Relaxed structures: Hg2Zn5Se2Te5

One point defect at a time was put into Hg2Zn5Se2Te5: Zn vacancy (site 5 of 5); Te-on-Se antisite (next to 4 Zn); Se vacancy (next to 1 Hg and 3 Zn). The perfect cell has 28 atoms. Its lattice was held, and the atoms relaxed.

Hg2Zn5Se2Te5 (P1), relaxed in r2SCAN+D4:
28
Lattice="-7.1408 2.1477 -0.0237 0 8.5908 0 1.2555 4.2954 -12.843" pbc="T T T"
Zn -3.99 8.592 -12.29
Te -1.325 8.59 -12.337
Zn -3.99 12.887 -12.29
Te -1.325 12.886 -12.337
Te -4.662 6.444 -10.923
Te -4.662 10.74 -10.923
Zn -0.015 4.295 -10.045
Zn -0.015 8.59 -10.045
Te -0.503 6.443 -8.605
Te -0.503 10.738 -8.605
Hg -3.298 6.445 -8.508
Hg -3.298 10.74 -8.508
Te -4.012 4.297 -6.857
Te -4.012 8.593 -6.857
Zn 0.604 2.148 -6.174
Zn 0.604 6.443 -6.174
Se 0.119 4.296 -4.961
Se 0.119 8.591 -4.961
Hg -2.517 4.293 -4.522
Hg -2.517 8.588 -4.522
Te -3.347 2.146 -2.944
Te -3.347 6.441 -2.944
Zn -5.991 6.443 -2.741
Zn -5.991 10.739 -2.741
Se -6.571 4.296 -1.54
Se -6.571 8.592 -1.54
Zn -1.804 2.147 -0.818
Zn -1.804 6.442 -0.818

A neutral Zn vacancy (site 5 of 5) in Hg2Zn5Se2Te5 (P1), 28-atom cell, relaxed in r2SCAN:
27
Lattice="-7.1771 2.1573 -0.0187 0 8.6293 0 1.2711 4.3146 -12.8917" pbc="T T T"
Te -1.319 8.632 -12.474
Zn -4.028 8.585 -12.385
Te -1.359 12.936 -12.425
Zn -4.068 12.984 -12.375
Te -4.657 10.779 -10.967
Te -4.655 6.475 -10.881
Zn -0.019 8.628 -10.172
Zn -0.028 4.322 -10.135
Te -0.518 6.488 -8.686
Te -0.512 10.775 -8.694
Hg -3.333 10.809 -8.522
Hg -3.332 6.459 -8.427
Te -4.026 4.291 -6.786
Te -4.006 8.657 -6.806
Zn 0.535 2.208 -6.201
Zn 0.572 6.418 -6.209
Se 0.175 4.317 -5.006
Se 0.144 8.624 -4.988
Hg -2.353 4.443 -4.422
Hg -2.449 8.519 -4.405
Te -3.363 2.173 -2.993
Te -3.53 6.453 -2.911
Zn -6.097 10.784 -2.602
Se -6.568 8.632 -1.564
Se -6.574 4.297 -1.549
Zn -1.747 6.508 -0.959
Zn -1.736 2.12 -0.882

A neutral Zn vacancy (site 5 of 5) in Hg2Zn5Se2Te5 (P1), 28-atom cell, relaxed in PBEsol:
27
Lattice="-7.1112 2.1401 -0.0147 0.0008 8.563 -0.0006 1.2671 4.2825 -12.8033" pbc="T T T"
Te -1.291 8.569 -12.392
Te -1.329 12.834 -12.351
Zn -3.976 8.522 -12.302
Zn -4.017 12.882 -12.3
Te -4.594 10.697 -10.886
Te -4.599 6.425 -10.815
Zn -0.02 4.289 -10.067
Zn -0.006 8.564 -10.098
Te -0.505 6.437 -8.621
Te -0.494 10.696 -8.626
Hg -3.294 6.412 -8.37
Hg -3.288 10.72 -8.447
Te -3.975 8.586 -6.757
Te -3.993 4.26 -6.74
Zn 0.553 6.364 -6.154
Zn 0.52 2.205 -6.14
Se 0.179 4.291 -4.915
Se 0.137 8.559 -4.946
Hg -2.359 4.408 -4.405
Hg -2.442 8.449 -4.373
Te -3.331 2.158 -2.967
Te -3.536 6.401 -2.881
Zn -6.034 10.699 -2.578
Se -6.49 4.292 -1.562
Se -6.49 8.535 -1.582
Zn -1.725 6.454 -0.969
Zn -1.704 2.106 -0.877

A neutral Zn vacancy (site 5 of 5) in Hg2Zn5Se2Te5 (P1), 28-atom cell, relaxed in r2SCAN+D4:
27
Lattice="-7.1408 2.1477 -0.0237 0 8.5908 0 1.2555 4.2954 -12.843" pbc="T T T"
Zn -4.015 8.549 -12.353
Te -1.319 8.595 -12.423
Te -1.358 12.878 -12.38
Zn -4.057 12.922 -12.349
Te -4.64 6.445 -10.858
Te -4.641 10.731 -10.935
Zn -0.037 4.303 -10.095
Zn -0.027 8.589 -10.126
Te -0.508 10.729 -8.651
Te -0.518 6.457 -8.645
Hg -3.321 10.764 -8.498
Hg -3.326 6.426 -8.411
Te -4.005 4.271 -6.757
Te -3.988 8.616 -6.788
Zn 0.529 2.203 -6.164
Zn 0.565 6.386 -6.176
Se 0.185 4.3 -4.957
Se 0.14 8.584 -4.968
Hg -2.34 4.435 -4.399
Hg -2.447 8.472 -4.389
Te -3.35 2.164 -2.983
Te -3.546 6.424 -2.894
Zn -6.068 10.736 -2.601
Se -6.537 4.292 -1.565
Se -6.537 8.58 -1.584
Zn -1.744 6.476 -0.963
Zn -1.725 2.114 -0.881

A neutral Te-on-Se antisite (next to 4 Zn) in Hg2Zn5Se2Te5 (P1), 28-atom cell, relaxed in r2SCAN:
28
Lattice="-7.1771 2.1573 -0.0187 0 8.6293 0 1.2711 4.3146 -12.8917" pbc="T T T"
Te -1.36 8.602 -12.363
Te -1.327 12.97 -12.357
Zn -4.023 8.618 -12.314
Zn -3.964 12.959 -12.196
Te -4.68 6.495 -10.896
Te -4.677 10.769 -10.924
Zn -0.008 4.32 -10.071
Zn -0.01 8.623 -10.086
Te -0.515 10.781 -8.67
Te -0.501 6.477 -8.634
Hg -3.298 6.496 -8.489
Hg -3.314 10.764 -8.506
Te -4.017 4.312 -6.89
Te -4.009 8.635 -6.834
Zn 0.617 2.148 -6.266
Zn -6.547 8.641 -6.234
Se 0.147 4.293 -5.052
Se 0.124 8.654 -5.026
Hg -2.467 4.308 -4.579
Hg -2.5 8.625 -4.488
Te -3.336 2.188 -2.98
Te -3.368 6.434 -2.994
Zn -6.007 6.375 -2.829
Zn -5.991 10.883 -2.819
Se -6.609 4.315 -1.535
Te -6.617 8.63 -1.544
Zn -1.827 2.164 -0.834
Zn -1.964 6.466 -0.782

A neutral Te-on-Se antisite (next to 4 Zn) in Hg2Zn5Se2Te5 (P1), 28-atom cell, relaxed in PBEsol:
28
Lattice="-7.1112 2.1401 -0.0147 0.0008 8.563 -0.0006 1.2671 4.2825 -12.8033" pbc="T T T"
Te -1.338 8.536 -12.277
Te -1.304 12.873 -12.272
Zn -3.977 8.553 -12.228
Zn -3.919 12.861 -12.11
Te -4.628 6.447 -10.817
Te -4.624 10.687 -10.847
Zn -0.002 4.288 -9.999
Zn -0.002 8.556 -10.017
Te -0.491 6.428 -8.576
Te -0.505 10.699 -8.613
Hg -3.262 6.444 -8.424
Hg -3.278 10.683 -8.442
Te -3.976 4.278 -6.84
Te -3.969 8.569 -6.788
Zn 0.608 2.131 -6.224
Zn -6.491 8.576 -6.187
Se 0.145 4.262 -5.021
Se 0.119 8.587 -4.994
Hg -2.444 4.274 -4.541
Hg -2.479 8.558 -4.457
Te -3.303 2.17 -2.957
Te -3.331 6.384 -2.971
Zn -5.949 6.327 -2.808
Zn -5.934 10.799 -2.797
Se -6.543 4.282 -1.524
Te -6.551 8.563 -1.533
Zn -1.804 2.147 -0.825
Zn -1.94 6.416 -0.771

A neutral Te-on-Se antisite (next to 4 Zn) in Hg2Zn5Se2Te5 (P1), 28-atom cell, relaxed in r2SCAN+D4:
28
Lattice="-7.1408 2.1477 -0.0237 0 8.5908 0 1.2555 4.2954 -12.843" pbc="T T T"
Zn -4.011 8.579 -12.278
Te -1.362 8.563 -12.312
Te -1.329 12.913 -12.308
Zn -3.954 12.901 -12.159
Te -4.668 6.466 -10.865
Te -4.664 10.72 -10.895
Zn -0.018 4.302 -10.028
Zn -0.018 8.583 -10.044
Te -0.501 6.448 -8.596
Te -0.517 10.733 -8.634
Hg -3.289 6.471 -8.468
Hg -3.307 10.714 -8.487
Te -4.001 4.292 -6.871
Te -3.991 8.597 -6.809
Zn 0.608 2.138 -6.24
Zn -6.519 8.603 -6.211
Se 0.147 4.274 -5.033
Se 0.123 8.616 -5.007
Hg -2.458 4.288 -4.569
Hg -2.489 8.585 -4.47
Te -3.32 2.179 -2.967
Te -3.353 6.403 -2.98
Zn -5.979 6.347 -2.824
Zn -5.961 10.835 -2.814
Se -6.577 4.295 -1.538
Te -6.586 8.592 -1.547
Zn -1.817 2.155 -0.828
Zn -1.954 6.437 -0.775
